Computed properties of Al2Si2SbP (Pc)

This crystal was derived from AlSiP (P3m1) by making a 2 + 2 superlattice of P and Sb (11-20) planes (on the ordered crystal's own axes).

We optimised the atoms and lattice with plane-wave HSE06 in VASP, keeping the symmetry. For comparison we relaxed it with r2SCAN (VASP).

Computing times, on virtual CPUs of a shared Intel Xeon server
Method | k-points | One run
HSE06 (VASP) | 3×3×2 | not given
r2SCAN (VASP) | 3×3×2 | not given
MS2 (GPAW) | 3×3×2 | 21 min on 8 CPUs
TASK (GPAW) | 3×3×2 | 8.2 min on 8 CPUs
HSE12 (VASP) | 2×2×1 | not given
One run is the wall time to compute the 24-atom cell from scratch, at fixed geometry with those k-points, plus any analysis of its bands, orbitals and charges, which differs between methods. Semilocal runs correct the energies, forces and stresses of HSE06 (VASP) for a coarse k-mesh, and a single run's time leaves them out.

Spin-orbit coupling is left out of the properties listed below, though the crystal holds Sb. The formation energy's elemental references include orthorhombic P. The HSE06 k-mesh is coarse, which can put its gap about 0.05 eV off.

data_Al2Si2SbP
_symmetry_space_group_name_H-M 'Pc'
_symmetry_Int_Tables_number 7
_cell_length_a 9.91
_cell_length_b 8.033
_cell_length_c 6.933
_cell_angle_alpha 90
_cell_angle_beta 90.09
_cell_angle_gamma 90
loop_
_atom_site_label
_atom_site_fract_x
_atom_site_fract_y
_atom_site_fract_z
Al1 0.0107 0.1523 0.4855
Al2 0.0088 0.3968 0.0198
Al3 0.6633 0.1461 0.8121
Al4 0.671 0.392 0.3491
Si1 0.2579 0.1324 0.4986
Si2 0.2596 0.3808 0.0002
Si3 0.3197 0.1252 0.1638
Si4 0.343 0.6224 0.1673
Sb1 0.9246 0.1306 0.8386
P1 0.9125 0.387 0.3355
Sb2 0.5768 0.1314 0.1643
P2 0.5778 0.6137 0.1652

Property | Method and value
Band gap (eV) | HSE06 gives 1.09, r2SCAN gives 0.77
Formation energy (eV/atom) | HSE06 gives −0.226, r2SCAN gives −0.218
Volume per atom (Å³) | HSE06 gives 23.00, r2SCAN gives 23.11

In HSE06 the gap is indirect. PBEsol in the program GPAW disagrees on the band gap, giving 0.43 eV. Local-orbital PBEsol in the program SIESTA disagrees on the band gap, giving 0.45 eV.

At 0 K, the machine-learned potential PET-MAD-S 1.6 finds no imaginary vibration in a supercell of 48 atoms.